Relaxed structures: Li4Ag3

In Li4Ag3, a fraction x of the Li atoms was replaced by Zn. Every composition used one cell of 14 atoms with 8 of these sites, and the atoms and the lattice relaxed.

Li4Ag3 (I4/mmm), relaxed in r2SCAN (VASP):
{"group": "I4/mmm", "cell": {"a": 3.254, "c": 20.756}, "sites": [["Ag", "2a", 0, 0, 0], ["Ag", "4e", 0, 0, 0.1424], ["Li", "4e", 0, 0, 0.2887], ["Li", "4e", 0, 0, 0.4288]]}

Li4Ag3 (started in I4/mmm), relaxed in PBEsol (VASP) (doubtful: it relaxed to a cell whose proportions differ from the given one's by over 8%):
{"group": "Fmmm", "cell": {"a": 4.552, "b": 4.556, "c": 20.724}, "sites": [["Ag", "4a", 0, 0, 0], ["Ag", "8i", 0, 0, 0.142], ["Li", "8i", 0, 0, 0.2887], ["Li", "8i", 0, 0, 0.4291]]}

Li3ZnAg3 (Amm2), relaxed in PBEsol (VASP) (doubtful: it relaxed to a cell whose proportions differ from the given one's by over 8%):
{"group": "Amm2", "cell": {"a": 4.508, "b": 4.504, "c": 20.565}, "sites": [["Ag", "2a", 0, 0, 0.0006], ["Ag", "2a", 0, 0, 0.1463], ["Ag", "2a", 0, 0, 0.8568], ["Ag", "2b", 0.5, 0, 0.3556], ["Ag", "2b", 0.5, 0, 0.4987], ["Ag", "2b", 0.5, 0, 0.6415], ["Li", "2a", 0, 0, 0.4262], ["Li", "2a", 0, 0, 0.572], ["Li", "2a", 0, 0, 0.7161], ["Li", "2b", 0.5, 0, 0.213], ["Li", "2b", 0.5, 0, 0.786], ["Li", "2b", 0.5, 0, 0.9297], ["Zn", "2a", 0, 0, 0.2858], ["Zn", "2b", 0.5, 0, 0.0716]]}

Li3Zn5Ag6 (Amm2), relaxed in PBEsol (VASP) (doubtful: it relaxed to a cell whose proportions differ from the given one's by over 8%):
{"group": "Amm2", "cell": {"a": 4.499, "b": 4.5, "c": 20.504}, "sites": [["Ag", "2a", 0, 0, 0.0001], ["Ag", "2a", 0, 0, 0.1452], ["Ag", "2a", 0, 0, 0.8545], ["Ag", "2b", 0.5, 0, 0.354], ["Ag", "2b", 0.5, 0, 0.4999], ["Ag", "2b", 0.5, 0, 0.6451], ["Li", "2a", 0, 0, 0.2841], ["Li", "2a", 0, 0, 0.5726], ["Li", "2b", 0.5, 0, 0.7844], ["Zn", "2a", 0, 0, 0.4264], ["Zn", "2a", 0, 0, 0.7179], ["Zn", "2b", 0.5, 0, 0.072], ["Zn", "2b", 0.5, 0, 0.2167], ["Zn", "2b", 0.5, 0, 0.9272]]}

LiZn7Ag6 (Amm2), relaxed in PBEsol (VASP) (doubtful: it relaxed to a cell whose proportions differ from the given one's by over 8%):
{"group": "Amm2", "cell": {"a": 4.391, "b": 4.39, "c": 21.624}, "sites": [["Ag", "2a", 0, 0, 0.0003], ["Ag", "2a", 0, 0, 0.1457], ["Ag", "2a", 0, 0, 0.854], ["Ag", "2b", 0.5, 0, 0.3552], ["Ag", "2b", 0.5, 0, 0.5005], ["Ag", "2b", 0.5, 0, 0.6457], ["Li", "2a", 0, 0, 0.7151], ["Zn", "2a", 0, 0, 0.2817], ["Zn", "2a", 0, 0, 0.4281], ["Zn", "2a", 0, 0, 0.5734], ["Zn", "2b", 0.5, 0, 0.0735], ["Zn", "2b", 0.5, 0, 0.2172], ["Zn", "2b", 0.5, 0, 0.7818], ["Zn", "2b", 0.5, 0, 0.9279]]}

Zn4Ag3 (I4/mmm), relaxed in r2SCAN (VASP):
{"group": "I4/mmm", "cell": {"a": 3.134, "c": 21.838}, "sites": [["Ag", "2a", 0, 0, 0], ["Ag", "4e", 0, 0, 0.1449], ["Zn", "4e", 0, 0, 0.2831], ["Zn", "4e", 0, 0, 0.4278]]}

Zn4Ag3 (I4/mmm), relaxed in PBEsol (VASP) (doubtful: it relaxed to a cell whose proportions differ from the given one's by over 8%):
{"group": "I4/mmm", "cell": {"a": 3.137, "c": 21.313}, "sites": [["Ag", "2a", 0, 0, 0], ["Ag", "4e", 0, 0, 0.1449], ["Zn", "4e", 0, 0, 0.2834], ["Zn", "4e", 0, 0, 0.4277]]}
